Zn2As3Br (C2/c)

Zn2As3Br was built from Cd2As3Br (C2/c) by replacing Cd by Zn.

We optimised the atoms and lattice with plane-wave r2SCAN in our DFT code, keeping the symmetry. We then ran the hybrid HSE06 (VASP) on the result.

Computing times, on virtual CPUs of a shared AMD EPYC server
Method | k-points | One run
r2SCAN (our DFT code) | 4×4×4 | 57 s on 1 CPU
r2SCAN+D3(BJ)-ATM (our DFT code) | 4×4×4 | 40 s on 1 CPU
TASK (GPAW) | 4×4×4 | not given
N12-SX (VASP) | 3×3×2 | not given
HSE06 (VASP) | 3×3×2 | not given
One run is the wall time to compute the 12-atom cell from scratch, at fixed geometry with those k-points, plus any analysis of its bands, orbitals and charges, which differs between methods.

The formation energy's elemental references include the Br2 molecule. For the thermal conductivity, force constants were fitted to randomly displaced supercells, with k-meshes of their own, for the phonons' Boltzmann equation with three-phonon, four-phonon and isotope scattering. The crystal is perfect, ordered and at its 0 K volume, and conduction and scattering by electrons are left out. With r2SCAN or PBEsol, half of about 90 measured crystals came within a fifth and nine in ten within a factor of 2, not counting the softest and most anharmonic, for which no value is given. A learned potential lacks long-range dipole forces, and is typically 10 to 25% from DFT.

The crystal is monoclinic (C2/c). Its primitive cell in extended XYZ format, in Å:
12
Lattice="3.9104 -4.5752 0.0296 3.9104 4.5752 0.0296 -1.41 0 7.5874" pbc="T T T"
As 2.853 2.51 5.72
As 3.558 -2.51 1.926
As 0.402 0.428 3.557
As 6.009 -0.428 4.089
As 6.714 0.428 0.296
As -0.303 -0.428 7.351
Br 2.853 -1.441 5.72
Br 3.558 1.441 1.926
Zn 0.72 1.309 5.9
Zn 5.691 -1.309 1.747
Zn 4.986 1.309 5.541
Zn 1.425 -1.309 2.106

At 0 K, r2SCAN finds no imaginary vibration at the zone centre.

Method | Band gap (eV) | Formation energy (eV/atom) | Volume per atom (Å³) | Mean lattice thermal conductivity at 300 K (W/(m K))
r2SCAN | 1.58 | −0.428 | 22.66 | 4.78
HSE06 | 2.00 | n/a | n/a | n/a

In r2SCAN the gap is indirect; the valence edge is mainly As p; the conduction edge is mainly As p, Zn s and As s.